Relaxed structures: Ir2NiSi6

Films of Ir2NiSi6 with (100) faces were cut to different thicknesses. Each has the bulk's composition, and bare surfaces. Indices refer to the conventional cell of the ordered crystal (I4/mmm). On the cubic axes of the simpler crystal in which Ir and Ni aren't told apart, (100) is of the type {110}. The in-plane lattice was held at the bulk's, and all atoms relaxed.

The (100) surface of Ir2NiSi6 (I4/mmm), 3.9 Å film, relaxed in PBEsol:
18
Lattice="16.845 0 0 0 3.9337 0 0 0 14.9669" pbc="T T F"
Ni 8.422 1.967 6
Si 7.169 0 6.18
Si 9.676 0 6.18
Si 3.931 0 6.643
Si 12.914 0 6.643
Ir 2.646 1.967 6.871
Ir 14.198 1.967 6.871
Si 1.199 0 6.984
Si 15.646 0 6.984
Si 7.224 1.967 7.983
Si 9.621 1.967 7.983
Ir 5.776 0 8.096
Ir 11.069 0 8.096
Si 4.491 1.967 8.324
Si 12.354 1.967 8.324
Si 1.253 1.967 8.787
Si 15.592 1.967 8.787
Ni 0 0 8.967

The (100) surface of Ir2NiSi6 (I4/mmm), 5.9 Å film, relaxed in PBEsol:
27
Lattice="16.845 0 0 0 3.9337 0 0 0 16.9338" pbc="T T F"
Si 1.207 0 6.488
Si 15.638 0 6.488
Ir 2.697 1.967 6.539
Ir 14.148 1.967 6.539
Si 4.008 0 6.584
Si 7.186 0 6.602
Si 9.659 0 6.602
Si 12.837 0 6.584
Ni 8.422 1.967 6.681
Ni 0 0 8.467
Ir 5.518 0 8.467
Ir 11.326 0 8.467
Si 1.284 1.967 8.467
Si 4.094 1.967 8.467
Si 7.024 1.967 8.467
Si 9.821 1.967 8.467
Si 12.751 1.967 8.467
Si 15.561 1.967 8.467
Si 4.008 0 10.35
Si 7.186 0 10.331
Si 9.659 0 10.331
Si 12.837 0 10.35
Ni 8.422 1.967 10.253
Si 1.207 0 10.446
Si 15.638 0 10.446
Ir 2.697 1.967 10.395
Ir 14.148 1.967 10.395

The (100) surface of Ir2NiSi6 (I4/mmm), 7.9 Å film, relaxed in PBEsol:
36
Lattice="16.845 0 0 0 3.9337 0 0 0 18.9007" pbc="T T F"
Si 7.177 0 6.471
Si 9.668 0 6.471
Ni 8.422 1.967 6.462
Si 3.99 0 6.575
Si 12.855 0 6.575
Ir 2.657 1.967 6.591
Ir 14.188 1.967 6.591
Si 1.193 0 6.674
Si 15.652 0 6.674
Si 7.079 1.967 8.329
Si 9.766 1.967 8.329
Ir 5.604 0 8.369
Ir 11.241 0 8.369
Si 4.153 1.967 8.458
Si 12.692 1.967 8.458
Si 1.314 1.967 8.558
Si 15.531 1.967 8.558
Ni 0 0 8.708
Ni 8.422 1.967 10.193
Si 7.109 0 10.342
Si 9.736 0 10.342
Si 4.269 0 10.443
Si 12.576 0 10.443
Ir 2.818 1.967 10.531
Ir 14.027 1.967 10.531
Si 1.344 0 10.571
Si 15.501 0 10.571
Si 7.229 1.967 12.227
Si 9.616 1.967 12.227
Ir 5.765 0 12.31
Ir 11.08 0 12.31
Si 4.433 1.967 12.325
Si 12.412 1.967 12.325
Ni 0 0 12.438
Si 1.246 1.967 12.429
Si 15.599 1.967 12.429
